Computed properties of TiTa3Co8 (P3m1)

The starting structure is that of TaCo2 (P6_3/mmc), with 1/4 of the Ta replaced by Ti in one ordered arrangement.

Method
VASP relaxed the cell in LDA, with PBE PAW potentials (Ti_sv, Co, Ta_pv), a 450 eV cutoff, Gaussian smearing of 0.1 eV. A copy was also relaxed with the machine-learned potential MACE-MPA-0.

Computing times, on virtual CPUs of a shared server
Method | k-points | One run
LDA (VASP) | 7×7×4 | not given
rSCAN (Quantum ESPRESSO) | 7×7×4 | 28 min on 12 CPUs
MACE-MPA-0 | n/a | under 1 s on 1 CPU
One run is the wall time to compute the 12-atom cell from scratch, at fixed geometry with those k-points, plus any analysis of its bands, orbitals and charges, which differs between methods.

The density of states is a broadened average over interpolated bands, and can be 20% or more from the value at the Fermi level itself. The properties listed below are for a state with no moment on Co. The k-mesh alone can make changes of about 3% in the density of states, so its trend here is hardly resolved.

Structure
The crystal is trigonal (P3m1). Its primitive cell in extended XYZ format, in Å:
12
Lattice="0 4.0204 2.3212 0 -4.0204 2.3212 7.5721 0 0" pbc="T T T"
Ti 3.313 -1.34 2.321
Co 5.672 -0.676 1.171
Co 5.672 -2.668 2.321
Co 1.897 0.674 3.475
Co 1.897 0.674 1.168
Co 5.672 -0.676 3.471
Co 3.781 0 0
Co 1.897 2.672 2.321
Co 7.565 0 0
Ta 4.247 1.34 2.321
Ta 7.06 1.34 2.321
Ta 0.544 -1.34 2.321

Properties
Property | LDA | MACE-MPA-0
Formation energy (eV/atom) | −0.332 | −0.247
Volume per atom (Å³) | 11.78 | 12.67
Bulk modulus (GPa) | n/a | 209
Density of states within 0.4 eV of E_F (states/eV per atom) | 1.38 | n/a

It has no band gap in LDA, and the states at the Fermi level are mainly Co d.

Stability
At 0 K, MACE-MPA-0 finds no imaginary vibration in a supercell of 48 atoms.